Orthorhombic PdCu5Sn2 from first principles

PdCu5Sn2 was modelled from PdAg5Sn2 (Pmm2; itself made from Ag3Sn by substitution) by replacing Ag by Cu.

VASP relaxed the cell in PBE, with PBE PAW potentials (Cu, Pd, Sn_d), a 500 eV cutoff, Gaussian smearing of 0.1 eV. A copy was also relaxed with the machine-learned potential PET-OMat-S.

Computing times, on virtual CPUs of a shared server
Method | k-points | One run
PBE (VASP) | 8×7×7 | 4.9 min on 1 CPU
rSCAN (VASP) | 8×7×7 | 3.8 min on 8 CPUs
PET-OMat-S | n/a | under 1 s on 1 CPU
One run is the wall time to compute the 8-atom cell from scratch, at fixed geometry with those k-points, plus any analysis of its bands, orbitals and charges, which differs between methods.

The density of states is a broadened average over interpolated bands, and can be 20% or more from the value at the Fermi level itself.

Property | Method and value
Formation energy (eV/atom) | PBE gives −0.096, PET-OMat-S gives −0.104
Volume per atom (Å³) | PBE gives 14.95, PET-OMat-S gives 14.79
Bulk modulus (GPa) | PET-OMat-S gives 109
Density of states at E_F (states/eV per atom) | PBE gives 0.31

It has no band gap in PBE.

At 0 K, PET-OMat-S finds no imaginary vibration in a supercell of 64 atoms.

{"space_group": "Pmm2 (No. 25)", "abc_angstrom": [4.406, 5.591, 4.854], "angles": [90, 90, 90], "sites": [["Pd", "1b", 0, 0.5, 0.3216], ["Cu", "1c", 0.5, 0, 0.6871], ["Cu", "2g", 0, 0.2428, 0.8421], ["Cu", "2h", 0.5, 0.2417, 0.1486], ["Sn", "1a", 0, 0, 0.3421], ["Sn", "1d", 0.5, 0.5, 0.6678]]}